BiSb3Se3Te3 (Cm)

The starting structure is that of Sb2Te3 (R-3m), with 1/2 of the Te replaced by Se and 1/4 of the Sb replaced by Bi in one ordered arrangement.

VASP relaxed the cell in PBE+D3(BJ), with PBE PAW potentials (Se, Sb, Te, Bi_d), a 450 eV cutoff, Gaussian smearing of 0.02 eV. That geometry also served for the hybrid HSE06@PBE (GPAW).

Computing times, on virtual CPUs of a shared server
Method | k-points | One run
PBE+D3(BJ) (VASP) | 6×4×6 | not given
r2SCAN (VASP) | 6×4×6 | not given
HSE06@PBE (GPAW) | 3×2×3 | 3.4 min on 4 CPUs
One run is the wall time to compute the 10-atom cell from scratch, at fixed geometry with those k-points, plus any analysis of its bands, orbitals and charges, which differs between methods.

Spin-orbit coupling is left out of the properties listed below, though the crystal holds Bi and Te.

The crystal is monoclinic (Cm). Its primitive cell in JSON:
{"lattice_angstrom": [[0.0, 4.182, 0.0], [-0.8633, 0.0, 7.1816], [9.7903, -2.091, -0.0951]], "species": ["Se", "Se", "Se", "Sb", "Sb", "Sb", "Te", "Te", "Te", "Bi"], "fractional": [[0.1838, 0.4051, 0.3675], [0.3175, 0.1074, 0.635], [0.8167, 0.6001, 0.6334], [0.8968, 0.2973, 0.7936], [0.3902, 0.7959, 0.7805], [0.1063, 0.6955, 0.2126], [0.9961, 0.9935, 0.9922], [0.6951, 0.8934, 0.3901], [0.4957, 0.5046, 0.9913], [0.6019, 0.2071, 0.2038]]}

Property | Method and value
Band gap (eV) | PBE+D3(BJ) gives 0.16, HSE06@PBE gives 0.31
Formation energy (eV/atom) | PBE+D3(BJ) gives −0.206
Volume per atom (Å³) | PBE+D3(BJ) gives 29.37

The PBE+D3(BJ) gap is so narrow that the bands may be crossed or inverted.

At 0 K, the machine-learned potential PET-MAD-S 1.6+D3(BJ) finds no imaginary vibration in a supercell of 80 atoms.